Relaxed structures: ScAuAg

The outermost plane of Ag on both faces of a (110) film of ScAuAg was replaced by Cu, Pd or Cd. The film has 18 atoms in its cell. They relaxed, at the in-plane lattice that an earlier step gave it.

A (110) film of ScAuAg, about 7 Å thick, relaxed in PBEsol:
18
Lattice="8.7291 0 0 0 4.9576 0 0 0 17.9576" pbc="T T F"
Sc 4.365 0 6.435
Sc 0 2.479 6.522
Ag 2.936 2.479 6.542
Ag 5.793 2.479 6.542
Au 1.446 0 6.579
Au 7.283 0 6.579
Sc 0 0 8.979
Ag 2.969 0 8.979
Ag 5.76 0 8.979
Au 1.424 2.479 8.979
Sc 4.365 2.479 8.979
Au 7.305 2.479 8.979
Au 1.446 0 11.379
Au 7.283 0 11.379
Sc 0 2.479 11.436
Ag 2.936 2.479 11.415
Ag 5.793 2.479 11.415
Sc 4.365 0 11.522

A (110) film of ScAuAg, about 7 Å thick, relaxed in r2SCAN:
18
Lattice="8.7291 0 0 0 4.9576 0 0 0 17.9576" pbc="T T F"
Sc 4.365 0 6.393
Au 1.449 0 6.529
Au 7.28 0 6.529
Sc 0 2.479 6.501
Ag 2.938 2.479 6.494
Ag 5.791 2.479 6.494
Sc 0 0 8.979
Ag 2.966 0 8.979
Ag 5.763 0 8.979
Au 1.431 2.479 8.979
Sc 4.365 2.479 8.979
Au 7.298 2.479 8.979
Au 1.449 0 11.428
Au 7.28 0 11.428
Sc 0 2.479 11.457
Ag 2.938 2.479 11.463
Ag 5.791 2.479 11.463
Sc 4.365 0 11.565

A (110) film of ScAuAg, about 7 Å thick, with Cu for the outermost Ag, relaxed in PBEsol:
18
Lattice="8.7291 0 0 0 4.9576 0 0 0 18.0876" pbc="T T F"
Sc 4.365 0 6.545
Sc 0 2.479 6.607
Au 1.483 0 6.662
Au 7.246 0 6.662
Cu 2.992 2.479 6.796
Cu 5.738 2.479 6.796
Sc 0 0 9.044
Ag 2.972 0 9.044
Ag 5.758 0 9.044
Au 1.442 2.479 9.044
Sc 4.365 2.479 9.044
Au 7.287 2.479 9.044
Cu 2.992 2.479 11.292
Cu 5.738 2.479 11.292
Au 1.483 0 11.426
Au 7.246 0 11.426
Sc 4.365 0 11.543
Sc 0 2.479 11.48

A (110) film of ScAuAg, about 7 Å thick, with Cu for the outermost Ag, relaxed in r2SCAN:
18
Lattice="8.7291 0 0 0 4.9576 0 0 0 18.0876" pbc="T T F"
Sc 4.365 0 6.504
Au 1.491 0 6.618
Au 7.239 0 6.618
Sc 0 2.479 6.581
Cu 2.998 2.479 6.767
Cu 5.731 2.479 6.767
Sc 0 0 9.044
Ag 2.969 0 9.044
Ag 5.76 0 9.044
Au 1.445 2.479 9.044
Sc 4.365 2.479 9.044
Au 7.284 2.479 9.044
Cu 2.998 2.479 11.32
Cu 5.731 2.479 11.32
Au 1.491 0 11.47
Au 7.239 0 11.47
Sc 0 2.479 11.507
Sc 4.365 0 11.584

A (110) film of ScAuAg, about 7 Å thick, with Pd for the outermost Ag, relaxed in PBEsol:
18
Lattice="8.7291 0 0 0 4.9576 0 0 0 18.0876" pbc="T T F"
Sc 4.365 0 6.527
Sc 0 2.479 6.605
Au 1.442 0 6.669
Au 7.287 0 6.669
Pd 2.966 2.479 6.774
Pd 5.763 2.479 6.774
Sc 0 0 9.044
Ag 2.965 0 9.044
Ag 5.765 0 9.044
Au 1.4 2.479 9.044
Sc 4.365 2.479 9.044
Au 7.329 2.479 9.044
Pd 2.966 2.479 11.314
Pd 5.763 2.479 11.314
Au 1.442 0 11.419
Au 7.287 0 11.419
Sc 0 2.479 11.482
Sc 4.365 0 11.56

A (110) film of ScAuAg, about 7 Å thick, with Pd for the outermost Ag, relaxed in r2SCAN:
18
Lattice="8.7291 0 0 0 4.9576 0 0 0 18.0876" pbc="T T F"
Sc 4.365 0 6.488
Au 1.443 0 6.623
Au 7.286 0 6.623
Sc 0 2.479 6.582
Pd 2.966 2.479 6.741
Pd 5.763 2.479 6.741
Sc 0 0 9.044
Ag 2.961 0 9.044
Ag 5.768 0 9.044
Au 1.406 2.479 9.044
Sc 4.365 2.479 9.044
Au 7.323 2.479 9.044
Pd 2.966 2.479 11.347
Pd 5.763 2.479 11.347
Au 1.443 0 11.464
Au 7.286 0 11.464
Sc 0 2.479 11.505
Sc 4.365 0 11.599

A (110) film of ScAuAg, about 7 Å thick, with Cd for the outermost Ag, relaxed in PBEsol:
18
Lattice="8.7291 0 0 0 4.9576 0 0 0 18.0876" pbc="T T F"
Cd 2.866 2.479 6.395
Cd 5.863 2.479 6.395
Sc 4.365 0 6.534
Au 1.45 0 6.616
Au 7.279 0 6.616
Sc 0 2.479 6.573
Sc 0 0 9.044
Ag 2.967 0 9.044
Ag 5.762 0 9.044
Au 1.446 2.479 9.044
Sc 4.365 2.479 9.044
Au 7.283 2.479 9.044
Au 1.45 0 11.472
Au 7.279 0 11.472
Sc 0 2.479 11.514
Sc 4.365 0 11.554
Cd 2.866 2.479 11.693
Cd 5.863 2.479 11.693

A (110) film of ScAuAg, about 7 Å thick, with Cd for the outermost Ag, relaxed in r2SCAN:
18
Lattice="8.7291 0 0 0 4.9576 0 0 0 18.0876" pbc="T T F"
Cd 2.867 2.479 6.333
Cd 5.862 2.479 6.333
Sc 4.365 0 6.497
Sc 0 2.479 6.548
Au 1.455 0 6.573
Au 7.274 0 6.573
Sc 0 0 9.044
Ag 2.965 0 9.044
Ag 5.764 0 9.044
Au 1.45 2.479 9.044
Sc 4.365 2.479 9.044
Au 7.279 2.479 9.044
Au 1.455 0 11.514
Au 7.274 0 11.514
Sc 0 2.479 11.54
Sc 4.365 0 11.59
Cd 2.867 2.479 11.754
Cd 5.862 2.479 11.754
